Relaxed structures: Rh5InAl4

In Rh5InAl4, one Al atom in 16 (site 1 of 2) was replaced by Zn or Tl. All runs used one cell of 40 atoms, in which the atoms and the lattice relaxed.

Rh5InAl4 (P4/mmm), relaxed in HSE06:
{"group": "P4/mmm", "cell": {"a": 2.962, "c": 15.687}, "sites": [["Al", "2h", 0.5, 0.5, 0.0958], ["Al", "2h", 0.5, 0.5, 0.2883], ["In", "1d", 0.5, 0.5, 0.5], ["Rh", "1a", 0, 0, 0], ["Rh", "2g", 0, 0, 0.1887], ["Rh", "2g", 0, 0, 0.378]]}

Rh5InAl4 (P4/mmm), relaxed in HSEsol:
{"group": "P4/mmm", "cell": {"a": 2.943, "c": 15.571}, "sites": [["Al", "2h", 0.5, 0.5, 0.096], ["Al", "2h", 0.5, 0.5, 0.2887], ["In", "1d", 0.5, 0.5, 0.5], ["Rh", "1a", 0, 0, 0], ["Rh", "2g", 0, 0, 0.1891], ["Rh", "2g", 0, 0, 0.3789]]}

Zn substituting for Al (site 1 of 2) in Rh5InAl4 (P4/mmm), 1 in 16, relaxed in r2SCAN:
{"group": "I4mm", "cell": {"a": 5.947, "c": 31.365}, "sites": [["Al", "2a", 0, 0, 0.1061], ["Al", "2a", 0, 0, 0.2027], ["Al", "2a", 0, 0, 0.3935], ["Al", "2a", 0, 0, 0.6061], ["Al", "2a", 0, 0, 0.7026], ["Al", "2a", 0, 0, 0.7979], ["Al", "2a", 0, 0, 0.8935], ["Al", "4b", 0, 0.5, 0.106], ["Al", "4b", 0, 0.5, 0.2024], ["Al", "4b", 0, 0.5, 0.2979], ["Al", "4b", 0, 0.5, 0.3938], ["In", "2a", 0, 0, 0.4999], ["In", "2a", 0, 0, 0.9999], ["In", "4b", 0, 0.5, 0.4999], ["Rh", "8c", 0.2486, 0.2486, 0.7497], ["Rh", "8c", 0.2486, 0.2486, 0.8451], ["Rh", "8c", 0.25, 0.25, 0.1552], ["Rh", "8c", 0.25, 0.25, 0.5603], ["Rh", "8c", 0.25, 0.25, 0.4397], ["Zn", "2a", 0, 0, 0.2977]]}

Zn substituting for Al (site 1 of 2) in Rh5InAl4 (P4/mmm), 1 in 16, relaxed in PBEsol:
{"group": "I4mm", "cell": {"a": 5.931, "c": 31.29}, "sites": [["Al", "2a", 0, 0, 0.1059], ["Al", "2a", 0, 0, 0.2027], ["Al", "2a", 0, 0, 0.3936], ["Al", "2a", 0, 0, 0.6059], ["Al", "2a", 0, 0, 0.7025], ["Al", "2a", 0, 0, 0.798], ["Al", "2a", 0, 0, 0.8936], ["Al", "4b", 0, 0.5, 0.1059], ["Al", "4b", 0, 0.5, 0.2023], ["Al", "4b", 0, 0.5, 0.298], ["Al", "4b", 0, 0.5, 0.394], ["In", "2a", 0, 0, 0.4999], ["In", "2a", 0, 0, 0.9999], ["In", "4b", 0, 0.5, 0.4999], ["Rh", "8c", 0.2487, 0.2487, 0.7497], ["Rh", "8c", 0.2487, 0.2487, 0.8452], ["Rh", "8c", 0.2499, 0.2499, 0.1551], ["Rh", "8c", 0.25, 0.25, 0.44], ["Rh", "8c", 0.25, 0.25, 0.5601], ["Zn", "2a", 0, 0, 0.2978]]}

Zn substituting for Al (site 1 of 2) in Rh5InAl4 (P4/mmm), 1 in 16, relaxed in r2SCAN+SOC:
{"group": "I4mm", "cell": {"a": 5.948, "c": 31.355}, "sites": [["Al", "2a", 0, 0, 0.106], ["Al", "2a", 0, 0, 0.2026], ["Al", "2a", 0, 0, 0.3936], ["Al", "2a", 0, 0, 0.606], ["Al", "2a", 0, 0, 0.7026], ["Al", "2a", 0, 0, 0.7979], ["Al", "2a", 0, 0, 0.8935], ["Al", "4b", 0, 0.5, 0.106], ["Al", "4b", 0, 0.5, 0.2024], ["Al", "4b", 0, 0.5, 0.2979], ["Al", "4b", 0, 0.5, 0.3939], ["In", "2a", 0, 0, 0.4999], ["In", "2a", 0, 0, 0.9999], ["In", "4b", 0, 0.5, 0.5], ["Rh", "8c", 0.2486, 0.2486, 0.7497], ["Rh", "8c", 0.2486, 0.2486, 0.8451], ["Rh", "8c", 0.25, 0.25, 0.1552], ["Rh", "8c", 0.25, 0.25, 0.4398], ["Rh", "8c", 0.25, 0.25, 0.5603], ["Zn", "2a", 0, 0, 0.2977]]}

Zn substituting for Al (site 1 of 2) in Rh5InAl4 (P4/mmm), 1 in 16, relaxed in HSE06:
{"group": "I4mm", "cell": {"a": 5.934, "c": 31.272}, "sites": [["Al", "2a", 0, 0, 0.106], ["Al", "2a", 0, 0, 0.2028], ["Al", "2a", 0, 0, 0.3935], ["Al", "2a", 0, 0, 0.606], ["Al", "2a", 0, 0, 0.7025], ["Al", "2a", 0, 0, 0.7979], ["Al", "2a", 0, 0, 0.8936], ["Al", "4b", 0, 0.5, 0.106], ["Al", "4b", 0, 0.5, 0.2023], ["Al", "4b", 0, 0.5, 0.2979], ["Al", "4b", 0, 0.5, 0.3939], ["In", "2a", 0, 0, 0.4999], ["In", "2a", 0, 0, 0.9999], ["In", "4b", 0, 0.5, 0.5], ["Rh", "8c", 0.248, 0.248, 0.845], ["Rh", "8c", 0.248, 0.248, 0.7495], ["Rh", "8c", 0.2499, 0.2499, 0.4393], ["Rh", "8c", 0.2499, 0.2499, 0.1553], ["Rh", "8c", 0.25, 0.25, 0.0608], ["Zn", "2a", 0, 0, 0.2977]]}

Zn substituting for Al (site 1 of 2) in Rh5InAl4 (P4/mmm), 1 in 16, relaxed in HSEsol:
{"group": "I4mm", "cell": {"a": 5.894, "c": 31.036}, "sites": [["Al", "2a", 0, 0, 0.1058], ["Al", "2a", 0, 0, 0.2027], ["Al", "2a", 0, 0, 0.3936], ["Al", "2a", 0, 0, 0.6058], ["Al", "2a", 0, 0, 0.7025], ["Al", "2a", 0, 0, 0.798], ["Al", "2a", 0, 0, 0.8938], ["Al", "4b", 0, 0.5, 0.1058], ["Al", "4b", 0, 0.5, 0.2023], ["Al", "4b", 0, 0.5, 0.298], ["Al", "4b", 0, 0.5, 0.3941], ["In", "2a", 0, 0, 0.4999], ["In", "2a", 0, 0, 0.9999], ["In", "4b", 0, 0.5, 0.4999], ["Rh", "8c", 0.2482, 0.2482, 0.8452], ["Rh", "8c", 0.2483, 0.2483, 0.7496], ["Rh", "8c", 0.2499, 0.2499, 0.4397], ["Rh", "8c", 0.2499, 0.2499, 0.1552], ["Rh", "8c", 0.25, 0.25, 0.0604], ["Zn", "2a", 0, 0, 0.2978]]}

Tl substituting for Al (site 1 of 2) in Rh5InAl4 (P4/mmm), 1 in 16, relaxed in r2SCAN:
{"group": "I4mm", "cell": {"a": 5.972, "c": 31.663}, "sites": [["Al", "2a", 0, 0, 0.1052], ["Al", "2a", 0, 0, 0.2003], ["Al", "2a", 0, 0, 0.396], ["Al", "2a", 0, 0, 0.6053], ["Al", "2a", 0, 0, 0.7002], ["Al", "2a", 0, 0, 0.7978], ["Al", "2a", 0, 0, 0.896], ["Al", "4b", 0, 0.5, 0.1053], ["Al", "4b", 0, 0.5, 0.2009], ["Al", "4b", 0, 0.5, 0.298], ["Al", "4b", 0, 0.5, 0.3955], ["In", "2a", 0, 0, 0.0005], ["In", "2a", 0, 0, 0.5006], ["In", "4b", 0, 0.5, 0.0005], ["Rh", "8c", 0.2431, 0.2431, 0.8468], ["Rh", "8c", 0.2437, 0.2437, 0.7478], ["Rh", "8c", 0.2496, 0.2496, 0.4409], ["Rh", "8c", 0.2498, 0.2498, 0.1542], ["Rh", "8c", 0.25, 0.25, 0.0603], ["Tl", "2a", 0, 0, 0.2978]]}

Tl substituting for Al (site 1 of 2) in Rh5InAl4 (P4/mmm), 1 in 16, relaxed in PBEsol:
{"group": "I4mm", "cell": {"a": 5.955, "c": 31.58}, "sites": [["Al", "2a", 0, 0, 0.1051], ["Al", "2a", 0, 0, 0.2005], ["Al", "2a", 0, 0, 0.3959], ["Al", "2a", 0, 0, 0.6051], ["Al", "2a", 0, 0, 0.7001], ["Al", "2a", 0, 0, 0.7978], ["Al", "2a", 0, 0, 0.8963], ["Al", "4b", 0, 0.5, 0.1052], ["Al", "4b", 0, 0.5, 0.2008], ["Al", "4b", 0, 0.5, 0.2981], ["Al", "4b", 0, 0.5, 0.3956], ["In", "2a", 0, 0, 0.0005], ["In", "2a", 0, 0, 0.5007], ["In", "4b", 0, 0.5, 0.0005], ["Rh", "8c", 0.2431, 0.2431, 0.847], ["Rh", "8c", 0.2438, 0.2438, 0.7478], ["Rh", "8c", 0.2495, 0.2495, 0.4412], ["Rh", "8c", 0.2497, 0.2497, 0.1541], ["Rh", "8c", 0.25, 0.25, 0.06], ["Tl", "2a", 0, 0, 0.2978]]}

Tl substituting for Al (site 1 of 2) in Rh5InAl4 (P4/mmm), 1 in 16, relaxed in r2SCAN+SOC:
{"group": "I4mm", "cell": {"a": 5.974, "c": 31.633}, "sites": [["Al", "2a", 0, 0, 0.1052], ["Al", "2a", 0, 0, 0.2003], ["Al", "2a", 0, 0, 0.396], ["Al", "2a", 0, 0, 0.6053], ["Al", "2a", 0, 0, 0.7003], ["Al", "2a", 0, 0, 0.7978], ["Al", "2a", 0, 0, 0.896], ["Al", "4b", 0, 0.5, 0.1053], ["Al", "4b", 0, 0.5, 0.2009], ["Al", "4b", 0, 0.5, 0.298], ["Al", "4b", 0, 0.5, 0.3955], ["In", "2a", 0, 0, 0.0005], ["In", "2a", 0, 0, 0.5006], ["In", "4b", 0, 0.5, 0.0005], ["Rh", "8c", 0.2432, 0.2432, 0.8468], ["Rh", "8c", 0.2438, 0.2438, 0.7478], ["Rh", "8c", 0.2497, 0.2497, 0.4409], ["Rh", "8c", 0.2498, 0.2498, 0.1542], ["Rh", "8c", 0.25, 0.25, 0.0602], ["Tl", "2a", 0, 0, 0.2978]]}

Tl substituting for Al (site 1 of 2) in Rh5InAl4 (P4/mmm), 1 in 16, relaxed in HSE06:
{"group": "I4mm", "cell": {"a": 5.959, "c": 31.545}, "sites": [["Al", "2a", 0, 0, 0.1052], ["Al", "2a", 0, 0, 0.2004], ["Al", "2a", 0, 0, 0.396], ["Al", "2a", 0, 0, 0.6052], ["Al", "2a", 0, 0, 0.7003], ["Al", "2a", 0, 0, 0.7978], ["Al", "2a", 0, 0, 0.896], ["Al", "4b", 0, 0.5, 0.1053], ["Al", "4b", 0, 0.5, 0.2009], ["Al", "4b", 0, 0.5, 0.2981], ["Al", "4b", 0, 0.5, 0.3955], ["In", "2a", 0, 0, 0.0005], ["In", "2a", 0, 0, 0.5006], ["In", "4b", 0, 0.5, 0.0005], ["Rh", "8c", 0.2429, 0.2429, 0.8465], ["Rh", "8c", 0.2436, 0.2436, 0.7478], ["Rh", "8c", 0.2497, 0.2497, 0.4403], ["Rh", "8c", 0.2498, 0.2498, 0.1545], ["Rh", "8c", 0.25, 0.25, 0.0607], ["Tl", "2a", 0, 0, 0.2978]]}

Tl substituting for Al (site 1 of 2) in Rh5InAl4 (P4/mmm), 1 in 16, relaxed in HSEsol:
{"group": "I4mm", "cell": {"a": 5.918, "c": 31.32}, "sites": [["Al", "2a", 0, 0, 0.105], ["Al", "2a", 0, 0, 0.2004], ["Al", "2a", 0, 0, 0.3961], ["Al", "2a", 0, 0, 0.605], ["Al", "2a", 0, 0, 0.7002], ["Al", "2a", 0, 0, 0.7979], ["Al", "2a", 0, 0, 0.8962], ["Al", "4b", 0, 0.5, 0.1051], ["Al", "4b", 0, 0.5, 0.2008], ["Al", "4b", 0, 0.5, 0.2982], ["Al", "4b", 0, 0.5, 0.3957], ["In", "2a", 0, 0, 0.0004], ["In", "2a", 0, 0, 0.5006], ["In", "4b", 0, 0.5, 0.0005], ["Rh", "8c", 0.2431, 0.2431, 0.8467], ["Rh", "8c", 0.2438, 0.2438, 0.7479], ["Rh", "8c", 0.2497, 0.2497, 0.4407], ["Rh", "8c", 0.2498, 0.2498, 0.1543], ["Rh", "8c", 0.25, 0.25, 0.0603], ["Tl", "2a", 0, 0, 0.2979]]}
